Zr2Sn2S5Se2Te (P3m1)

This crystal was modelled from Sn4S5Se2Te (P3m1; itself made from SnS2 by substitution) by making a 2 + 2 superlattice of Sn and Zr (0001) planes (on the ordered crystal's own axes).

Method
Structure relaxed by r2SCAN+D3(BJ) in the program VASP. Also run on that structure: the hybrid HSE06+D3(BJ) (VASP). Relaxed separately: rev-vdW-DF2 (VASP).

Computing times, on virtual CPUs of a shared Intel Xeon server
Method | k-points | One run
r2SCAN+D3(BJ) (VASP) | 11×11×2 | not given
r2SCAN+D3(BJ) (GPAW) | 11×11×2 | 7.2 min on 8 CPUs
rev-vdW-DF2 (VASP) | 11×11×2 | not given
HSE06+D3(BJ) (VASP) | 10×10×2 | not given
One run is the wall time to compute the 12-atom cell from scratch, at fixed geometry with those k-points, plus any analysis of its bands, orbitals and charges, which differs between methods. HSE06+D3(BJ) (VASP) takes its exact exchange from every second k-point along each axis.

The formation energy's elemental references include the S8 molecule. HSE06+D3(BJ) tends to make a metal's bands too wide and its moments too large, so a GGA is often nearer to measurement. The density of states is a broadened average over interpolated bands, and can be 20% or more from the value at the Fermi level itself.

Structure
Trigonal, P3m1 (No. 156), with a = 3.745 Å, c = 24.461 Å
S 1c (2/3, 1/3, 0.1317), 1a (0, 0, 0.2549), 1b (1/3, 2/3, 0.8657), 1a (0, 0, 0.5027), 1a (0, 0, 0.7484)
Se 1b (1/3, 2/3, 0.3770), 1c (2/3, 1/3, 0.6249)
Zr 1c (2/3, 1/3, 0.3112), 1b (1/3, 2/3, 0.5590)
Sn 1b (1/3, 2/3, 0.0728), 1c (2/3, 1/3, 0.8067)
Te 1a (0, 0, 0.9949)

Properties
Method | Formation energy (eV/atom) | Volume per atom (Å³) | Density of states within 0.4 eV of E_F (states/eV per atom)
r2SCAN+D3(BJ) | −1.062 | 24.76 | 0.16
HSE06+D3(BJ) | n/a | n/a | 0.09
rev-vdW-DF2 | −0.945 | 24.60 | 0.22

It has no band gap in r2SCAN+D3(BJ), and the states at the Fermi level are mainly Te p, S p and Sn s. It has none in HSE06+D3(BJ) either.